Relaxed structures: C11H13ClN2O

A uniaxial stress strained C11H13ClN2O along [100]. Positive strain is tensile. The atoms and the rest of the lattice relaxed, so that the only stress is the imposed one.

C11H13ClN2O (P-1), relaxed in HSE06+D3 (VASP):
{"group": "P-1", "cell": {"a": 7.182, "b": 8.591, "c": 9.779, "alpha": 103.82, "beta": 109.17, "gamma": 98.21}, "sites": [["C", "2i", 0.0571, 0.6793, 0.3794], ["C", "2i", 0.0892, 0.1984, 0.8285], ["C", "2i", 0.2084, 0.2598, 0.9842], ["C", "2i", 0.2503, 0.4319, 0.0168], ["C", "2i", 0.2673, 0.1554, 0.0851], ["C", "2i", 0.3725, 0.5655, 0.157], ["C", "2i", 0.3786, 0.7305, 0.162], ["C", "2i", 0.3889, 0.1768, 0.5771], ["C", "2i", 0.3934, 0.3398, 0.5808], ["C", "2i", 0.4894, 0.5322, 0.2876], ["C", "2i", 0.4971, 0.8576, 0.2934], ["Cl", "2i", 0.1674, 0.7641, 0.769], ["H", "2i", 0.0077, 0.4303, 0.5992], ["H", "2i", 0.049, 0.7885, 0.4582], ["H", "2i", 0.0681, 0.96, 0.7641], ["H", "2i", 0.1649, 0.5763, 0.8614], ["H", "2i", 0.1885, 0.0265, 0.0235], ["H", "2i", 0.2148, 0.6831, 0.3935], ["H", "2i", 0.226, 0.1919, 0.1839], ["H", "2i", 0.2924, 0.7614, 0.0625], ["H", "2i", 0.295, 0.0776, 0.4746], ["H", "2i", 0.3019, 0.3675, 0.481], ["H", "2i", 0.4302, 0.1619, 0.1238], ["H", "2i", 0.4936, 0.4068, 0.2864], ["H", "2i", 0.4977, 0.0156, 0.7059], ["N", "2i", 0.0617, 0.3251, 0.7732], ["N", "2i", 0.1553, 0.4662, 0.8878], ["O", "2i", 0.0006, 0.0482, 0.735]]}

C11H13ClN2O (P-1), relaxed in rVV10 (our DFT code):
{"group": "P-1", "cell": {"a": 7.069, "b": 8.611, "c": 9.651, "alpha": 103.78, "beta": 107.31, "gamma": 98.75}, "sites": [["C", "2i", 0.0555, 0.6729, 0.3803], ["C", "2i", 0.0896, 0.2023, 0.8292], ["C", "2i", 0.2088, 0.2629, 0.9855], ["C", "2i", 0.252, 0.4362, 0.0193], ["C", "2i", 0.2658, 0.1568, 0.0862], ["C", "2i", 0.3745, 0.5692, 0.1594], ["C", "2i", 0.3829, 0.7357, 0.1646], ["C", "2i", 0.3863, 0.1726, 0.5734], ["C", "2i", 0.3927, 0.3368, 0.5773], ["C", "2i", 0.4897, 0.5349, 0.2906], ["C", "2i", 0.4986, 0.1371, 0.7034], ["Cl", "2i", 0.1744, 0.7686, 0.766], ["H", "2i", 0.0111, 0.4383, 0.5983], ["H", "2i", 0.0448, 0.7818, 0.4603], ["H", "2i", 0.0692, 0.9632, 0.764], ["H", "2i", 0.1691, 0.5836, 0.8627], ["H", "2i", 0.1877, 0.0273, 0.024], ["H", "2i", 0.2158, 0.6779, 0.3927], ["H", "2i", 0.2206, 0.192, 0.1867], ["H", "2i", 0.2922, 0.0735, 0.4708], ["H", "2i", 0.2985, 0.7676, 0.0649], ["H", "2i", 0.3027, 0.3654, 0.4774], ["H", "2i", 0.4308, 0.1643, 0.1246], ["H", "2i", 0.4912, 0.0096, 0.7027], ["H", "2i", 0.4921, 0.4087, 0.2893], ["N", "2i", 0.0624, 0.3306, 0.7734], ["N", "2i", 0.1563, 0.4727, 0.89], ["O", "2i", 0.0009, 0.9486, 0.2655]]}

C11H13ClN2O (P-1), relaxed in r2SCAN+D3(BJ) (our DFT code):
{"group": "P-1", "cell": {"a": 7.077, "b": 8.569, "c": 9.659, "alpha": 104.17, "beta": 107.23, "gamma": 98.67}, "sites": [["C", "2i", 0.054, 0.6795, 0.3791], ["C", "2i", 0.0899, 0.1972, 0.828], ["C", "2i", 0.2078, 0.2588, 0.9836], ["C", "2i", 0.2498, 0.432, 0.017], ["C", "2i", 0.2655, 0.1532, 0.0832], ["C", "2i", 0.3709, 0.566, 0.1564], ["C", "2i", 0.3776, 0.7322, 0.1619], ["C", "2i", 0.3909, 0.1747, 0.5783], ["C", "2i", 0.3962, 0.3388, 0.5825], ["C", "2i", 0.4868, 0.5325, 0.2862], ["C", "2i", 0.4959, 0.8599, 0.2931], ["Cl", "2i", 0.1688, 0.7622, 0.7649], ["H", "2i", 0.0125, 0.4305, 0.599], ["H", "2i", 0.0444, 0.7894, 0.4586], ["H", "2i", 0.0693, 0.9587, 0.7639], ["H", "2i", 0.167, 0.5775, 0.8615], ["H", "2i", 0.1864, 0.024, 0.0214], ["H", "2i", 0.2127, 0.6834, 0.3907], ["H", "2i", 0.2231, 0.1899, 0.1841], ["H", "2i", 0.2923, 0.763, 0.0631], ["H", "2i", 0.2973, 0.075, 0.4763], ["H", "2i", 0.3056, 0.3667, 0.4836], ["H", "2i", 0.4288, 0.1596, 0.1195], ["H", "2i", 0.4902, 0.4065, 0.2842], ["H", "2i", 0.498, 0.0128, 0.7057], ["N", "2i", 0.0628, 0.3249, 0.7732], ["N", "2i", 0.1549, 0.4673, 0.8886], ["O", "2i", 0.0014, 0.0467, 0.7342]]}

C11H13ClN2O (P-1), relaxed in r2SCAN+D4 (our DFT code):
{"group": "P-1", "cell": {"a": 7.102, "b": 8.587, "c": 9.706, "alpha": 104.08, "beta": 107.66, "gamma": 98.54}, "sites": [["C", "2i", 0.0543, 0.6793, 0.3785], ["C", "2i", 0.0906, 0.1978, 0.8285], ["C", "2i", 0.2087, 0.2592, 0.9837], ["C", "2i", 0.2503, 0.4318, 0.0168], ["C", "2i", 0.2665, 0.154, 0.0834], ["C", "2i", 0.3711, 0.5654, 0.1561], ["C", "2i", 0.377, 0.7311, 0.1614], ["C", "2i", 0.3914, 0.1759, 0.5789], ["C", "2i", 0.3958, 0.3394, 0.5831], ["C", "2i", 0.4875, 0.5321, 0.2858], ["C", "2i", 0.4949, 0.8586, 0.2924], ["Cl", "2i", 0.1662, 0.7627, 0.7663], ["H", "2i", 0.012, 0.4303, 0.5995], ["H", "2i", 0.0453, 0.7891, 0.4576], ["H", "2i", 0.0692, 0.9596, 0.7649], ["H", "2i", 0.1662, 0.5771, 0.8616], ["H", "2i", 0.1874, 0.0251, 0.0218], ["H", "2i", 0.2125, 0.6828, 0.3904], ["H", "2i", 0.2243, 0.1906, 0.1836], ["H", "2i", 0.2913, 0.7618, 0.0627], ["H", "2i", 0.2982, 0.0764, 0.4771], ["H", "2i", 0.305, 0.3671, 0.4842], ["H", "2i", 0.4297, 0.1604, 0.1203], ["H", "2i", 0.4914, 0.4065, 0.2839], ["H", "2i", 0.4998, 0.0144, 0.7064], ["N", "2i", 0.0633, 0.3252, 0.7736], ["N", "2i", 0.1554, 0.467, 0.8886], ["O", "2i", 0.0019, 0.0477, 0.735]]}

C11H13ClN2O (P-1), +0.5% uniaxial strain along [100], relaxed in HSE06+D3 (VASP):
{"group": "P-1", "cell": {"a": 7.225, "b": 8.573, "c": 9.772, "alpha": 103.91, "beta": 109.18, "gamma": 98.08}, "sites": [["C", "2i", 0.0562, 0.6795, 0.3795], ["C", "2i", 0.089, 0.1978, 0.8284], ["C", "2i", 0.2078, 0.2594, 0.9844], ["C", "2i", 0.2501, 0.4317, 0.0169], ["C", "2i", 0.2658, 0.1548, 0.0853], ["C", "2i", 0.3722, 0.5655, 0.1572], ["C", "2i", 0.3788, 0.731, 0.1623], ["C", "2i", 0.3891, 0.1767, 0.5766], ["C", "2i", 0.3941, 0.3401, 0.5806], ["C", "2i", 0.4886, 0.5319, 0.2876], ["C", "2i", 0.4974, 0.8581, 0.294], ["Cl", "2i", 0.1706, 0.7643, 0.769], ["H", "2i", 0.0113, 0.4278, 0.5975], ["H", "2i", 0.0528, 0.7915, 0.4581], ["H", "2i", 0.0687, 0.959, 0.7637], ["H", "2i", 0.1663, 0.5763, 0.8612], ["H", "2i", 0.1869, 0.0259, 0.0238], ["H", "2i", 0.2116, 0.6785, 0.3924], ["H", "2i", 0.2249, 0.192, 0.1843], ["H", "2i", 0.2933, 0.7623, 0.063], ["H", "2i", 0.2952, 0.0775, 0.474], ["H", "2i", 0.3032, 0.3683, 0.481], ["H", "2i", 0.4275, 0.1606, 0.1241], ["H", "2i", 0.4923, 0.4061, 0.2861], ["H", "2i", 0.4967, 0.0147, 0.705], ["N", "2i", 0.062, 0.3248, 0.7731], ["N", "2i", 0.1557, 0.4662, 0.8877], ["O", "2i", 0.0006, 0.0473, 0.735]]}

C11H13ClN2O (P-1), +0.5% uniaxial strain along [100], relaxed in rVV10 (our DFT code):
{"group": "P-1", "cell": {"a": 7.1, "b": 8.587, "c": 9.653, "alpha": 104.2, "beta": 107.41, "gamma": 98.0}, "sites": [["C", "2i", 0.0542, 0.6743, 0.3801], ["C", "2i", 0.0891, 0.2002, 0.8295], ["C", "2i", 0.2069, 0.2608, 0.986], ["C", "2i", 0.2506, 0.4343, 0.0199], ["C", "2i", 0.2624, 0.154, 0.0865], ["C", "2i", 0.3726, 0.5674, 0.1602], ["C", "2i", 0.3811, 0.7345, 0.166], ["C", "2i", 0.3873, 0.1751, 0.5724], ["C", "2i", 0.3942, 0.3399, 0.5769], ["C", "2i", 0.4877, 0.5322, 0.2909], ["C", "2i", 0.4997, 0.1387, 0.702], ["Cl", "2i", 0.179, 0.7664, 0.7658], ["H", "2i", 0.0164, 0.4332, 0.5964], ["H", "2i", 0.0498, 0.7874, 0.4598], ["H", "2i", 0.0707, 0.9607, 0.7633], ["H", "2i", 0.1704, 0.5821, 0.8631], ["H", "2i", 0.1851, 0.0246, 0.0237], ["H", "2i", 0.2117, 0.6716, 0.3904], ["H", "2i", 0.2165, 0.1901, 0.1867], ["H", "2i", 0.2929, 0.0761, 0.4698], ["H", "2i", 0.2969, 0.767, 0.0666], ["H", "2i", 0.3044, 0.3692, 0.4773], ["H", "2i", 0.4265, 0.1604, 0.1254], ["H", "2i", 0.49, 0.4055, 0.2892], ["H", "2i", 0.4918, 0.0107, 0.7008], ["N", "2i", 0.0633, 0.3289, 0.7737], ["N", "2i", 0.1565, 0.4713, 0.8906], ["O", "2i", 0.001, 0.9508, 0.2655]]}

C11H13ClN2O (P-1), +0.5% uniaxial strain along [100], relaxed in r2SCAN+D3(BJ) (our DFT code):
{"group": "P-1", "cell": {"a": 7.114, "b": 8.551, "c": 9.653, "alpha": 104.28, "beta": 107.3, "gamma": 98.39}, "sites": [["C", "2i", 0.0532, 0.6787, 0.3788], ["C", "2i", 0.09, 0.1974, 0.8286], ["C", "2i", 0.2077, 0.2591, 0.9842], ["C", "2i", 0.2504, 0.4325, 0.0176], ["C", "2i", 0.264, 0.1534, 0.0844], ["C", "2i", 0.3716, 0.5662, 0.1572], ["C", "2i", 0.3791, 0.7329, 0.163], ["C", "2i", 0.3904, 0.1751, 0.5769], ["C", "2i", 0.3963, 0.3396, 0.5816], ["C", "2i", 0.4867, 0.5319, 0.2869], ["C", "2i", 0.4973, 0.8604, 0.2945], ["Cl", "2i", 0.1731, 0.7636, 0.7659], ["H", "2i", 0.0162, 0.4287, 0.5975], ["H", "2i", 0.0486, 0.7915, 0.458], ["H", "2i", 0.0698, 0.9586, 0.7641], ["H", "2i", 0.1686, 0.5782, 0.8617], ["H", "2i", 0.185, 0.0242, 0.0225], ["H", "2i", 0.2096, 0.6773, 0.3888], ["H", "2i", 0.2209, 0.1906, 0.1849], ["H", "2i", 0.2945, 0.7643, 0.0642], ["H", "2i", 0.2969, 0.0756, 0.4748], ["H", "2i", 0.3065, 0.3682, 0.4828], ["H", "2i", 0.4264, 0.1589, 0.1213], ["H", "2i", 0.4894, 0.4055, 0.2846], ["H", "2i", 0.4958, 0.0119, 0.7041], ["N", "2i", 0.0636, 0.3254, 0.7736], ["N", "2i", 0.156, 0.468, 0.889], ["O", "2i", 0.0011, 0.0467, 0.735]]}

C11H13ClN2O (P-1), +0.5% uniaxial strain along [100], relaxed in r2SCAN+D4 (our DFT code):
{"group": "P-1", "cell": {"a": 7.129, "b": 8.575, "c": 9.702, "alpha": 104.2, "beta": 107.58, "gamma": 98.49}, "sites": [["C", "2i", 0.0536, 0.6796, 0.3787], ["C", "2i", 0.0904, 0.1972, 0.8283], ["C", "2i", 0.2082, 0.2589, 0.9834], ["C", "2i", 0.2501, 0.4318, 0.0166], ["C", "2i", 0.2652, 0.1538, 0.0833], ["C", "2i", 0.3708, 0.5655, 0.1559], ["C", "2i", 0.3772, 0.7315, 0.1617], ["C", "2i", 0.392, 0.1758, 0.5788], ["C", "2i", 0.3968, 0.3396, 0.5833], ["C", "2i", 0.4868, 0.5318, 0.2854], ["C", "2i", 0.4949, 0.859, 0.2928], ["Cl", "2i", 0.1692, 0.7628, 0.7663], ["H", "2i", 0.0157, 0.4276, 0.5978], ["H", "2i", 0.0491, 0.792, 0.4575], ["H", "2i", 0.0696, 0.9587, 0.7645], ["H", "2i", 0.1671, 0.5771, 0.8613], ["H", "2i", 0.1857, 0.0248, 0.0219], ["H", "2i", 0.2099, 0.6786, 0.3893], ["H", "2i", 0.2233, 0.1911, 0.1837], ["H", "2i", 0.2919, 0.7623, 0.0631], ["H", "2i", 0.2989, 0.0762, 0.4768], ["H", "2i", 0.3065, 0.3676, 0.4846], ["H", "2i", 0.4275, 0.1594, 0.12], ["H", "2i", 0.4905, 0.4059, 0.2833], ["H", "2i", 0.4994, 0.0137, 0.7059], ["N", "2i", 0.0634, 0.3247, 0.7734], ["N", "2i", 0.1556, 0.467, 0.8884], ["O", "2i", 0.0018, 0.0467, 0.7349]]}

C11H13ClN2O (P-1), +1% uniaxial strain along [100], relaxed in HSE06+D3 (VASP):
{"group": "P-1", "cell": {"a": 7.262, "b": 8.557, "c": 9.757, "alpha": 103.88, "beta": 109.24, "gamma": 97.9}, "sites": [["C", "2i", 0.0562, 0.6774, 0.3785], ["C", "2i", 0.0888, 0.1991, 0.8295], ["C", "2i", 0.2079, 0.2604, 0.9855], ["C", "2i", 0.2507, 0.4328, 0.0179], ["C", "2i", 0.2658, 0.1555, 0.0866], ["C", "2i", 0.3733, 0.5663, 0.1582], ["C", "2i", 0.3798, 0.7321, 0.1636], ["C", "2i", 0.3875, 0.1766, 0.5757], ["C", "2i", 0.3923, 0.3403, 0.5799], ["C", "2i", 0.4901, 0.532, 0.2882], ["C", "2i", 0.4987, 0.8589, 0.2952], ["Cl", "2i", 0.1726, 0.766, 0.7696], ["H", "2i", 0.01, 0.4304, 0.5986], ["H", "2i", 0.0524, 0.7892, 0.4575], ["H", "2i", 0.0685, 0.9601, 0.7644], ["H", "2i", 0.1673, 0.5779, 0.862], ["H", "2i", 0.187, 0.0266, 0.0251], ["H", "2i", 0.2108, 0.6767, 0.3911], ["H", "2i", 0.2258, 0.193, 0.186], ["H", "2i", 0.2934, 0.0776, 0.4731], ["H", "2i", 0.2939, 0.764, 0.0645], ["H", "2i", 0.3011, 0.3691, 0.4806], ["H", "2i", 0.4265, 0.1604, 0.125], ["H", "2i", 0.4937, 0.4059, 0.2865], ["H", "2i", 0.4954, 0.0137, 0.7035], ["N", "2i", 0.0619, 0.3264, 0.7742], ["N", "2i", 0.1563, 0.4677, 0.8887], ["O", "2i", 0.0001, 0.9514, 0.2636]]}

C11H13ClN2O (P-1), +1% uniaxial strain along [100], relaxed in rVV10 (our DFT code):
{"group": "P-1", "cell": {"a": 7.136, "b": 8.567, "c": 9.639, "alpha": 104.23, "beta": 107.5, "gamma": 97.75}, "sites": [["C", "2i", 0.0553, 0.6732, 0.3804], ["C", "2i", 0.0873, 0.2003, 0.8293], ["C", "2i", 0.2056, 0.2606, 0.9859], ["C", "2i", 0.2496, 0.4343, 0.0198], ["C", "2i", 0.2622, 0.154, 0.0868], ["C", "2i", 0.3722, 0.567, 0.16], ["C", "2i", 0.3805, 0.7345, 0.1661], ["C", "2i", 0.3862, 0.1756, 0.5728], ["C", "2i", 0.3929, 0.3408, 0.5774], ["C", "2i", 0.4885, 0.5314, 0.2905], ["C", "2i", 0.4996, 0.1387, 0.702], ["Cl", "2i", 0.1813, 0.7679, 0.7667], ["H", "2i", 0.0144, 0.4344, 0.596], ["H", "2i", 0.0511, 0.7865, 0.4606], ["H", "2i", 0.0687, 0.9603, 0.7631], ["H", "2i", 0.1699, 0.5828, 0.8628], ["H", "2i", 0.1854, 0.0245, 0.024], ["H", "2i", 0.2121, 0.6702, 0.3911], ["H", "2i", 0.2174, 0.1903, 0.1876], ["H", "2i", 0.2911, 0.0767, 0.4703], ["H", "2i", 0.2952, 0.7672, 0.0669], ["H", "2i", 0.3024, 0.3706, 0.4782], ["H", "2i", 0.4252, 0.1597, 0.1253], ["H", "2i", 0.4907, 0.4043, 0.2884], ["H", "2i", 0.4921, 0.0104, 0.7007], ["N", "2i", 0.0611, 0.3294, 0.7736], ["N", "2i", 0.1547, 0.4719, 0.8905], ["O", "2i", 0.0028, 0.9509, 0.2655]]}

C11H13ClN2O (P-1), +1% uniaxial strain along [100], relaxed in r2SCAN+D3(BJ) (our DFT code):
{"group": "P-1", "cell": {"a": 7.151, "b": 8.541, "c": 9.643, "alpha": 104.33, "beta": 107.41, "gamma": 98.04}, "sites": [["C", "2i", 0.0534, 0.6768, 0.3777], ["C", "2i", 0.0891, 0.1985, 0.8297], ["C", "2i", 0.2073, 0.2598, 0.9854], ["C", "2i", 0.2503, 0.4333, 0.0185], ["C", "2i", 0.2632, 0.154, 0.0856], ["C", "2i", 0.372, 0.5666, 0.1579], ["C", "2i", 0.3793, 0.7334, 0.1641], ["C", "2i", 0.3888, 0.1757, 0.5765], ["C", "2i", 0.3947, 0.3404, 0.5814], ["C", "2i", 0.4876, 0.5316, 0.2872], ["C", "2i", 0.4983, 0.8604, 0.2953], ["Cl", "2i", 0.1751, 0.7653, 0.7666], ["H", "2i", 0.0148, 0.4307, 0.5986], ["H", "2i", 0.0486, 0.7896, 0.4573], ["H", "2i", 0.0696, 0.9596, 0.7646], ["H", "2i", 0.1695, 0.5794, 0.8624], ["H", "2i", 0.1849, 0.025, 0.0236], ["H", "2i", 0.2089, 0.6751, 0.3878], ["H", "2i", 0.2209, 0.1916, 0.1865], ["H", "2i", 0.2943, 0.7653, 0.0656], ["H", "2i", 0.2948, 0.0765, 0.4745], ["H", "2i", 0.3046, 0.3695, 0.483], ["H", "2i", 0.4245, 0.1587, 0.1222], ["H", "2i", 0.4902, 0.4049, 0.2847], ["H", "2i", 0.4948, 0.0117, 0.7031], ["N", "2i", 0.0628, 0.3269, 0.7747], ["N", "2i", 0.1558, 0.4692, 0.89], ["O", "2i", 0.0002, 0.0479, 0.7362]]}

C11H13ClN2O (P-1), +1% uniaxial strain along [100], relaxed in r2SCAN+D4 (our DFT code):
{"group": "P-1", "cell": {"a": 7.166, "b": 8.564, "c": 9.686, "alpha": 104.18, "beta": 107.63, "gamma": 98.34}, "sites": [["C", "2i", 0.0543, 0.6782, 0.3779], ["C", "2i", 0.0899, 0.1981, 0.8292], ["C", "2i", 0.2081, 0.2596, 0.9844], ["C", "2i", 0.2505, 0.4326, 0.0174], ["C", "2i", 0.2651, 0.1542, 0.0844], ["C", "2i", 0.3717, 0.566, 0.1566], ["C", "2i", 0.378, 0.7322, 0.1626], ["C", "2i", 0.3903, 0.1757, 0.5782], ["C", "2i", 0.3951, 0.3398, 0.5829], ["C", "2i", 0.4881, 0.5319, 0.2859], ["C", "2i", 0.4961, 0.8595, 0.2936], ["Cl", "2i", 0.1708, 0.7643, 0.7668], ["H", "2i", 0.0137, 0.4294, 0.5985], ["H", "2i", 0.0494, 0.7903, 0.4572], ["H", "2i", 0.0692, 0.9595, 0.765], ["H", "2i", 0.1676, 0.5782, 0.8619], ["H", "2i", 0.1854, 0.0253, 0.0231], ["H", "2i", 0.2099, 0.6776, 0.3883], ["H", "2i", 0.2243, 0.1921, 0.1853], ["H", "2i", 0.2925, 0.7635, 0.0641], ["H", "2i", 0.297, 0.0764, 0.4762], ["H", "2i", 0.3045, 0.3683, 0.4844], ["H", "2i", 0.4263, 0.159, 0.1206], ["H", "2i", 0.4918, 0.4057, 0.2835], ["H", "2i", 0.4981, 0.013, 0.7048], ["N", "2i", 0.0629, 0.3259, 0.7742], ["N", "2i", 0.1556, 0.4681, 0.8892], ["O", "2i", 0.001, 0.0477, 0.736]]}

C11H13ClN2O (P-1), +1.5% uniaxial strain along [100], relaxed in HSE06+D3 (VASP):
{"group": "P-1", "cell": {"a": 7.295, "b": 8.553, "c": 9.728, "alpha": 103.84, "beta": 108.94, "gamma": 98.18}, "sites": [["C", "2i", 0.0563, 0.6768, 0.3776], ["C", "2i", 0.089, 0.1998, 0.8302], ["C", "2i", 0.209, 0.2614, 0.9859], ["C", "2i", 0.252, 0.434, 0.0182], ["C", "2i", 0.2672, 0.1565, 0.087], ["C", "2i", 0.3749, 0.5676, 0.1583], ["C", "2i", 0.3823, 0.7337, 0.1638], ["C", "2i", 0.3861, 0.1749, 0.5756], ["C", "2i", 0.3915, 0.3389, 0.58], ["C", "2i", 0.4909, 0.5333, 0.2882], ["C", "2i", 0.4989, 0.1394, 0.7047], ["Cl", "2i", 0.1731, 0.7671, 0.7694], ["H", "2i", 0.0093, 0.4314, 0.5993], ["H", "2i", 0.0527, 0.7884, 0.4571], ["H", "2i", 0.0683, 0.9607, 0.7648], ["H", "2i", 0.1676, 0.5791, 0.8624], ["H", "2i", 0.1883, 0.0274, 0.0258], ["H", "2i", 0.2101, 0.6766, 0.3895], ["H", "2i", 0.2285, 0.1939, 0.1873], ["H", "2i", 0.2923, 0.0758, 0.473], ["H", "2i", 0.2972, 0.7656, 0.0647], ["H", "2i", 0.301, 0.3676, 0.4807], ["H", "2i", 0.4269, 0.1614, 0.1241], ["H", "2i", 0.4924, 0.0118, 0.7034], ["H", "2i", 0.494, 0.4071, 0.2865], ["N", "2i", 0.0617, 0.3272, 0.775], ["N", "2i", 0.1567, 0.4688, 0.8894], ["O", "2i", 0.0001, 0.9509, 0.2627]]}

C11H13ClN2O (P-1), +1.5% uniaxial strain along [100], relaxed in rVV10 (our DFT code):
{"group": "P-1", "cell": {"a": 7.17, "b": 8.573, "c": 9.605, "alpha": 104.06, "beta": 107.06, "gamma": 98.57}, "sites": [["C", "2i", 0.0555, 0.6739, 0.3794], ["C", "2i", 0.0888, 0.2008, 0.8301], ["C", "2i", 0.2083, 0.2622, 0.9864], ["C", "2i", 0.2522, 0.4361, 0.0199], ["C", "2i", 0.2646, 0.1562, 0.0876], ["C", "2i", 0.3752, 0.5697, 0.16], ["C", "2i", 0.3842, 0.7371, 0.1658], ["C", "2i", 0.3852, 0.1716, 0.5725], ["C", "2i", 0.392, 0.3368, 0.5772], ["C", "2i", 0.4904, 0.5347, 0.2905], ["C", "2i", 0.4971, 0.1355, 0.702], ["Cl", "2i", 0.1809, 0.7691, 0.7663], ["H", "2i", 0.0135, 0.4343, 0.5963], ["H", "2i", 0.0515, 0.7868, 0.46], ["H", "2i", 0.0699, 0.9608, 0.7639], ["H", "2i", 0.1707, 0.5836, 0.8628], ["H", "2i", 0.1858, 0.0264, 0.026], ["H", "2i", 0.2115, 0.6726, 0.389], ["H", "2i", 0.2219, 0.1938, 0.1896], ["H", "2i", 0.2914, 0.0723, 0.4696], ["H", "2i", 0.3002, 0.7695, 0.0665], ["H", "2i", 0.3027, 0.366, 0.4778], ["H", "2i", 0.4266, 0.1616, 0.1245], ["H", "2i", 0.4892, 0.0072, 0.7007], ["H", "2i", 0.4926, 0.4078, 0.2885], ["N", "2i", 0.0617, 0.3296, 0.7743], ["N", "2i", 0.1562, 0.4728, 0.8908], ["O", "2i", 0.0016, 0.9511, 0.2642]]}

C11H13ClN2O (P-1), +1.5% uniaxial strain along [100], relaxed in r2SCAN+D3(BJ) (our DFT code):
{"group": "P-1", "cell": {"a": 7.184, "b": 8.54, "c": 9.612, "alpha": 104.26, "beta": 107.09, "gamma": 98.44}, "sites": [["C", "2i", 0.0536, 0.6766, 0.3771], ["C", "2i", 0.0895, 0.1991, 0.8302], ["C", "2i", 0.2087, 0.2608, 0.9856], ["C", "2i", 0.2516, 0.4344, 0.0186], ["C", "2i", 0.2652, 0.155, 0.0857], ["C", "2i", 0.3738, 0.5681, 0.1578], ["C", "2i", 0.3819, 0.735, 0.1638], ["C", "2i", 0.3876, 0.1735, 0.5768], ["C", "2i", 0.3939, 0.3383, 0.5817], ["C", "2i", 0.4889, 0.5333, 0.2869], ["C", "2i", 0.4998, 0.1377, 0.705], ["Cl", "2i", 0.175, 0.7661, 0.7663], ["H", "2i", 0.0143, 0.4312, 0.5988], ["H", "2i", 0.0489, 0.7892, 0.457], ["H", "2i", 0.0696, 0.9601, 0.765], ["H", "2i", 0.1697, 0.5803, 0.8624], ["H", "2i", 0.1862, 0.0259, 0.0242], ["H", "2i", 0.2082, 0.6754, 0.3865], ["H", "2i", 0.2246, 0.1931, 0.1877], ["H", "2i", 0.2942, 0.0741, 0.4747], ["H", "2i", 0.2976, 0.7669, 0.0653], ["H", "2i", 0.3044, 0.3673, 0.4832], ["H", "2i", 0.4254, 0.1595, 0.1209], ["H", "2i", 0.4912, 0.4066, 0.2845], ["H", "2i", 0.4924, 0.0097, 0.7034], ["N", "2i", 0.0625, 0.3274, 0.7752], ["N", "2i", 0.1562, 0.4701, 0.8903], ["O", "2i", 0.0005, 0.0481, 0.7369]]}

C11H13ClN2O (P-1), +1.5% uniaxial strain along [100], relaxed in r2SCAN+D4 (our DFT code):
{"group": "P-1", "cell": {"a": 7.2, "b": 8.557, "c": 9.66, "alpha": 104.15, "beta": 107.42, "gamma": 98.52}, "sites": [["C", "2i", 0.0545, 0.6777, 0.3773], ["C", "2i", 0.0897, 0.1985, 0.8296], ["C", "2i", 0.2089, 0.2601, 0.9846], ["C", "2i", 0.2513, 0.4333, 0.0175], ["C", "2i", 0.2661, 0.1546, 0.0846], ["C", "2i", 0.373, 0.567, 0.1566], ["C", "2i", 0.3799, 0.7334, 0.1626], ["C", "2i", 0.3891, 0.1746, 0.5782], ["C", "2i", 0.3942, 0.3389, 0.5831], ["C", "2i", 0.4889, 0.5327, 0.2857], ["C", "2i", 0.498, 0.8607, 0.2936], ["Cl", "2i", 0.1714, 0.7653, 0.7668], ["H", "2i", 0.0129, 0.4303, 0.5989], ["H", "2i", 0.0496, 0.7897, 0.4569], ["H", "2i", 0.0689, 0.9597, 0.7652], ["H", "2i", 0.1676, 0.579, 0.862], ["H", "2i", 0.1864, 0.0256, 0.0234], ["H", "2i", 0.2092, 0.6775, 0.3872], ["H", "2i", 0.2268, 0.1925, 0.1863], ["H", "2i", 0.2948, 0.7648, 0.0643], ["H", "2i", 0.2959, 0.0752, 0.4762], ["H", "2i", 0.3042, 0.3675, 0.4847], ["H", "2i", 0.4264, 0.1594, 0.1196], ["H", "2i", 0.4921, 0.4064, 0.2833], ["H", "2i", 0.4958, 0.0116, 0.7047], ["N", "2i", 0.0623, 0.3264, 0.7747], ["N", "2i", 0.1557, 0.4688, 0.8896], ["O", "2i", 0.0007, 0.0479, 0.7366]]}

C11H13ClN2O (P-1), +1.5% uniaxial strain along [100], other dimensions held, relaxed in HSE06+D3 (VASP):
{"group": "P-1", "cell": {"a": 7.304, "b": 8.587, "c": 9.778, "alpha": 103.48, "beta": 109.64, "gamma": 98.18}, "sites": [["C", "2i", 0.0576, 0.6763, 0.3779], ["C", "2i", 0.0899, 0.2004, 0.8302], ["C", "2i", 0.2099, 0.2614, 0.9861], ["C", "2i", 0.2522, 0.4331, 0.0183], ["C", "2i", 0.2689, 0.1566, 0.0871], ["C", "2i", 0.375, 0.5662, 0.1584], ["C", "2i", 0.3805, 0.7312, 0.1635], ["C", "2i", 0.3864, 0.1772, 0.5756], ["C", "2i", 0.3899, 0.3402, 0.5794], ["C", "2i", 0.4924, 0.5324, 0.2889], ["C", "2i", 0.4993, 0.8577, 0.2948], ["Cl", "2i", 0.1683, 0.7665, 0.77], ["H", "2i", 0.0068, 0.4322, 0.5995], ["H", "2i", 0.0535, 0.7864, 0.4572], ["H", "2i", 0.0684, 0.9623, 0.7658], ["H", "2i", 0.1663, 0.5781, 0.8623], ["H", "2i", 0.1916, 0.0279, 0.0254], ["H", "2i", 0.2118, 0.6776, 0.3906], ["H", "2i", 0.2283, 0.1922, 0.1856], ["H", "2i", 0.2925, 0.0785, 0.473], ["H", "2i", 0.2941, 0.7628, 0.0641], ["H", "2i", 0.2983, 0.3685, 0.4798], ["H", "2i", 0.4295, 0.1633, 0.1266], ["H", "2i", 0.4956, 0.0154, 0.7042], ["H", "2i", 0.4964, 0.4069, 0.2876], ["N", "2i", 0.0617, 0.3274, 0.7747], ["N", "2i", 0.1565, 0.4681, 0.8891], ["O", "2i", 0.0007, 0.0506, 0.7374]]}
